Relaxed structures: Ti3TaAl8

One point defect at a time was put into Ti3TaAl8: Al vacancy (site 4 of 8); Ti vacancy (site 2 of 3); Ti vacancy (site 3 of 3). The perfect cell has 24 atoms. Its lattice was held, and the atoms relaxed.

A neutral Al vacancy (site 4 of 8) in Ti3TaAl8 (Imm2), 24-atom cell, relaxed in PBEsol (VASP):
23
Lattice="-3.942 3.9295 0 -3.942 -3.9295 0 1.971 1.9647 12.0968" pbc="T T T"
Ti -3.941 -0.004 1.887
Ti -0.001 0.004 1.887
Al -1.973 -1.963 2.094
Al -1.969 1.963 2.094
Al -3.942 -1.965 4
Al -3.942 1.965 3.962
Ti -5.913 0 4.162
Ti -1.971 0 4.166
Al -3.942 0.01 6.073
Al -5.876 1.964 6.089
Al -2.008 1.965 6.089
Al -3.942 3.919 6.073
Ta -1.971 0 7.973
Ta -1.971 3.929 7.973
Al 0 1.965 8.129
Al -3.942 0.061 9.952
Al -3.942 3.869 9.952
Ti -1.988 -1.965 10.163
Ti -1.954 1.965 10.163
Al -1.971 0 12.086
Al -3.942 1.965 12.065
Al 0 1.965 12.07
Al -1.971 3.929 12.088

A neutral Ti vacancy (site 2 of 3) in Ti3TaAl8 (Imm2), 24-atom cell, relaxed in PBEsol (VASP):
23
Lattice="-3.942 3.9295 0 -3.942 -3.9295 0 1.971 1.9647 12.0968" pbc="T T T"
Ti -3.942 0 1.837
Ti 0 0 1.926
Al -1.971 -1.965 2.071
Al -1.971 1.965 2.077
Al -3.938 -1.952 3.947
Al -3.946 1.952 3.947
Ti -5.929 -0.011 4.159
Ti -1.955 0.011 4.159
Al -1.971 -1.965 6.01
Al -3.942 0 6.029
Al 0 0 6.04
Al -1.971 1.965 6.074
Ta -1.971 -0.06 7.961
Ta -1.971 3.99 7.961
Al -3.878 1.965 8.206
Al -0.064 1.965 8.206
Al -3.942 0 10.049
Al 0 0 10.05
Ti -1.971 -1.965 10.194
Al -3.914 1.965 12.044
Al -0.028 1.965 12.044
Al -1.973 0.013 12.071
Al -1.969 3.917 12.071

A neutral Ti vacancy (site 3 of 3) in Ti3TaAl8 (Imm2), 24-atom cell, relaxed in PBEsol (VASP):
23
Lattice="-3.942 3.9295 0 -3.942 -3.9295 0 1.971 1.9647 12.0968" pbc="T T T"
Al -3.942 -1.994 0.067
Al -5.932 0.001 0.052
Al -1.952 -0.001 0.052
Al -3.942 1.994 0.067
Ti -3.942 0 1.892
Al -1.971 -1.965 2.058
Al -1.971 1.965 2.057
Al -3.941 -1.983 3.927
Al -3.943 1.983 3.927
Ti -5.859 0 4.131
Ti -2.025 0 4.131
Al -1.971 -1.965 6.014
Al -3.942 0 6.036
Al 0 0 5.964
Al -1.971 1.965 6
Ta -1.949 0.017 7.927
Ta -1.993 3.913 7.927
Al -3.959 1.953 8.169
Al 0.017 1.977 8.169
Al -3.942 0 10.043
Al 0 0 10.037
Ti -1.971 1.965 10.173
Ti -1.971 -1.965 10.266
